Relaxed structures: Ti2N2O

In Ti2N2O, every Ti atom was replaced by Zr or Hf. Each began in the structure of Ti2N2O, and the atoms and the lattice relaxed within its symmetry.

Zr2N2O (Cc), relaxed in r2SCAN (VASP):
{"group": "Cc", "cell": {"a": 9.457, "b": 5.576, "c": 5.869, "beta": 123.4}, "sites": [["N", "4a", 0.0058, 0.0469, 0.2652], ["N", "4a", 0.3551, 0.1001, 0.2475], ["O", "4a", 0.1529, 0.4042, 0.7369], ["Zr", "4a", 0.0982, 0.2325, 0.075], ["Zr", "4a", 0.3881, 0.2387, 0.9254]]}

Zr2N2O (Cc), relaxed in PBEsol (VASP):
{"group": "Cc", "cell": {"a": 9.406, "b": 5.555, "c": 5.829, "beta": 123.52}, "sites": [["N", "4a", 0.0056, 0.0454, 0.2653], ["N", "4a", 0.3554, 0.1004, 0.2471], ["O", "4a", 0.1525, 0.4042, 0.7366], ["Zr", "4a", 0.0984, 0.2331, 0.0756], ["Zr", "4a", 0.3881, 0.2392, 0.9254]]}

Hf2N2O (Cc), relaxed in r2SCAN (VASP):
{"group": "Cc", "cell": {"a": 9.321, "b": 5.488, "c": 5.814, "beta": 123.32}, "sites": [["Hf", "4a", 0.0977, 0.2321, 0.072], ["Hf", "4a", 0.3899, 0.2396, 0.9298], ["N", "4a", 0.005, 0.0469, 0.264], ["N", "4a", 0.3541, 0.0998, 0.2472], ["O", "4a", 0.1532, 0.4046, 0.737]]}

Hf2N2O (Cc), relaxed in PBEsol (VASP):
{"group": "Cc", "cell": {"a": 9.292, "b": 5.481, "c": 5.787, "beta": 123.42}, "sites": [["Hf", "4a", 0.0979, 0.2327, 0.0727], ["Hf", "4a", 0.3899, 0.2398, 0.9297], ["N", "4a", 0.0049, 0.0455, 0.2641], ["N", "4a", 0.3545, 0.1001, 0.2469], ["O", "4a", 0.1528, 0.4045, 0.7367]]}

Zr2N2O (Cc), held on the lattice of Ti2N2O, relaxed in r2SCAN (VASP):
{"group": "Cc", "cell": {"a": 8.745, "b": 5.142, "c": 5.527, "beta": 122.54}, "sites": [["N", "4a", 0.0037, 0.0419, 0.2603], ["N", "4a", 0.356, 0.1003, 0.2449], ["O", "4a", 0.1478, 0.4031, 0.7443], ["Zr", "4a", 0.1052, 0.2391, 0.081], ["Zr", "4a", 0.3874, 0.2439, 0.9194]]}

Zr2N2O (Cc), held on the lattice of Ti2N2O, relaxed in PBEsol (VASP):
{"group": "Cc", "cell": {"a": 8.685, "b": 5.123, "c": 5.5, "beta": 122.49}, "sites": [["N", "4a", 0.0036, 0.0398, 0.2604], ["N", "4a", 0.3566, 0.1004, 0.2444], ["O", "4a", 0.1472, 0.403, 0.7447], ["Zr", "4a", 0.1053, 0.2398, 0.0818], ["Zr", "4a", 0.3872, 0.2442, 0.9187]]}
